Relaxed structures: AgInS2

Biaxial strain was applied to AgInS2 in the (001) plane. Positive strain is tensile. The atoms and the rest of the lattice relaxed, so that the only stress is the imposed one.

AgInS2 (I-42d), relaxed in GAM (VASP):
{"group": "I-42d", "cell": {"a": 6.065, "c": 11.484}, "sites": [["Ag", "4a", 0, 0, 0], ["In", "4b", 0, 0, 0.5], ["S", "8d", 0.2267, 0.75, 0.625]]}

AgInS2 (I-42d), -1.5% biaxial strain in the (001) plane, relaxed in r2SCAN (VASP):
{"group": "I-42d", "cell": {"a": 5.804, "c": 11.588}, "sites": [["Ag", "4a", 0, 0, 0], ["In", "4b", 0, 0, 0.5], ["S", "8d", 0.2396, 0.75, 0.625]]}

AgInS2 (I-42d), -1.5% biaxial strain in the (001) plane, relaxed in PBEsol (Quantum ESPRESSO):
{"group": "I-42d", "cell": {"a": 5.713, "c": 11.587}, "sites": [["Ag", "4a", 0, 0, 0], ["In", "4b", 0, 0, 0.5], ["S", "8d", 0.2462, 0.75, 0.625]]}

AgInS2 (I-42d), -1.5% biaxial strain in the (001) plane, relaxed in GAM (VASP):
{"group": "I-42d", "cell": {"a": 5.974, "c": 11.715}, "sites": [["Ag", "4a", 0, 0, 0], ["In", "4b", 0, 0, 0.5], ["S", "8d", 0.2282, 0.75, 0.625]]}

AgInS2 (I-42d), -1.5% biaxial strain in the (001) plane, relaxed in LDA (SIESTA):
{"group": "I-42d", "cell": {"a": 5.667, "c": 11.554}, "sites": [["Ag", "4a", 0, 0, 0], ["In", "4b", 0, 0, 0.5], ["S", "8d", 0.2493, 0.75, 0.625]]}

AgInS2 (I-42d), -3% biaxial strain in the (001) plane, relaxed in r2SCAN (VASP):
{"group": "I-42d", "cell": {"a": 5.715, "c": 11.842}, "sites": [["Ag", "4a", 0, 0, 0], ["In", "4b", 0, 0, 0.5], ["S", "8d", 0.2407, 0.75, 0.625]]}

AgInS2 (I-42d), -3% biaxial strain in the (001) plane, relaxed in PBEsol (Quantum ESPRESSO):
{"group": "I-42d", "cell": {"a": 5.626, "c": 11.839}, "sites": [["Ag", "4a", 0, 0, 0], ["In", "4b", 0, 0, 0.5], ["S", "8d", 0.2471, 0.75, 0.625]]}

AgInS2 (I-42d), -3% biaxial strain in the (001) plane, relaxed in GAM (VASP):
{"group": "I-42d", "cell": {"a": 5.883, "c": 11.943}, "sites": [["Ag", "4a", 0, 0, 0], ["In", "4b", 0, 0, 0.5], ["S", "8d", 0.2297, 0.75, 0.625]]}

AgInS2 (I-42d), -3% biaxial strain in the (001) plane, relaxed in LDA (SIESTA):
{"group": "I-42d", "cell": {"a": 5.581, "c": 11.805}, "sites": [["Ag", "4a", 0, 0, 0], ["In", "4b", 0, 0, 0.5], ["S", "8d", 0.2498, 0.75, 0.125]]}

AgInS2 (I-42d), -4.5% biaxial strain in the (001) plane, relaxed in r2SCAN (VASP):
{"group": "I-42d", "cell": {"a": 5.627, "c": 12.089}, "sites": [["Ag", "4a", 0, 0, 0], ["In", "4b", 0, 0, 0.5], ["S", "8d", 0.2419, 0.75, 0.625]]}

AgInS2 (I-42d), -4.5% biaxial strain in the (001) plane, relaxed in PBEsol (Quantum ESPRESSO):
{"group": "I-42d", "cell": {"a": 5.539, "c": 12.086}, "sites": [["Ag", "4a", 0, 0, 0], ["In", "4b", 0, 0, 0.5], ["S", "8d", 0.2481, 0.75, 0.625]]}

AgInS2 (I-42d), -4.5% biaxial strain in the (001) plane, relaxed in GAM (VASP):
{"group": "I-42d", "cell": {"a": 5.792, "c": 12.167}, "sites": [["Ag", "4a", 0, 0, 0], ["In", "4b", 0, 0, 0.5], ["S", "8d", 0.2311, 0.75, 0.625]]}

AgInS2 (I-42d), -4.5% biaxial strain in the (001) plane, relaxed in LDA (SIESTA):
{"group": "I-42d", "cell": {"a": 5.494, "c": 12.052}, "sites": [["Ag", "4a", 0, 0, 0], ["In", "4b", 0, 0, 0.5], ["S", "8d", 0.2489, 0.75, 0.125]]}

AgInS2 (I-42d), -4.5% biaxial strain in the (001) plane, other dimensions held, relaxed in r2SCAN (VASP):
{"group": "I-42d", "cell": {"a": 5.627, "c": 11.332}, "sites": [["Ag", "4a", 0, 0, 0], ["In", "4b", 0, 0, 0.5], ["S", "8d", 0.2445, 0.75, 0.625]]}

AgInS2 (I-42d), -4.5% biaxial strain in the (001) plane, other dimensions held, relaxed in PBEsol (Quantum ESPRESSO):
{"group": "I-42d", "cell": {"a": 5.539, "c": 11.332}, "sites": [["Ag", "4a", 0, 0, 0], ["In", "4b", 0, 0, 0.5], ["S", "8d", 0.2496, 0.75, 0.625]]}

AgInS2 (I-42d), -4.5% biaxial strain in the (001) plane, other dimensions held, relaxed in GAM (VASP):
{"group": "I-42d", "cell": {"a": 5.792, "c": 11.485}, "sites": [["Ag", "4a", 0, 0, 0], ["In", "4b", 0, 0, 0.5], ["S", "8d", 0.2343, 0.75, 0.625]]}

AgInS2 (I-42d), -4.5% biaxial strain in the (001) plane, other dimensions held, relaxed in LDA (SIESTA):
{"group": "I-42d", "cell": {"a": 5.494, "c": 11.297}, "sites": [["Ag", "4a", 0, 0, 0], ["In", "4b", 0, 0, 0.5], ["S", "8d", 0.248, 0.75, 0.125]]}
